YSc2GaN4 (R3m)

This crystal was derived from YSc2InN4 (R3m; itself made from ScN by substitution) by replacing In by Ga.

How was it computed?
PBE: plane-wave DFT (Quantum ESPRESSO), gave the structure
PET-MAD-S 1.6+D3(BJ): machine-learned potential, relaxed for itself
r2SCAN: meta-GGA DFT (VASP), at the PBE geometry

Computing times, on virtual CPUs of a shared server
Method | k-points | One run
PBE (Quantum ESPRESSO) | 8×8×8 | 1.9 min on 8 CPUs
r2SCAN (VASP) | 8×8×8 | not given
PET-MAD-S 1.6+D3(BJ) | n/a | under 1 s on 1 CPU
One run is the wall time to compute the 8-atom cell from scratch, at fixed geometry with those k-points, plus any analysis of its bands, orbitals and charges, which differs between methods.

What does the calculation predict?
Property | Method and value
Band gap (eV) | PBE gives 0.57, r2SCAN gives 0.94
Formation energy (eV/atom) | PBE gives −1.325, PET-MAD-S 1.6+D3(BJ) gives −1.683
Volume per atom (Å³) | PBE gives 11.84, PET-MAD-S 1.6+D3(BJ) gives 11.45
Bulk modulus (GPa) | PET-MAD-S 1.6+D3(BJ) gives 195

In PBE the gap is indirect; the valence edge is mainly N p; the conduction edge is mainly Sc d and Y d.

What is known of its stability?
At 0 K, PET-MAD-S 1.6+D3(BJ) finds no imaginary vibration in a supercell of 32 atoms.

Where are the atoms?
The crystal is trigonal, R3m (No. 160, hexagonal axes), with a = 3.245 Å, c = 31.148 Å. Its sites are N 3a (0, 0, 0.3729), 3a (0, 0, 0.1225), 3a (0, 0, 0.8816), 3a (0, 0, 0.6244); Sc 3a (0, 0, 0.9972), 3a (0, 0, 0.7470); Y 3a (0, 0, 0.5022); Ga 3a (0, 0, 0.2521). Y has 6 N at 2.36 to 2.37 Å; Sc has 6 N at 2.24 to 2.29 Å; Ga has 6 N at 2.20 to 2.23 Å.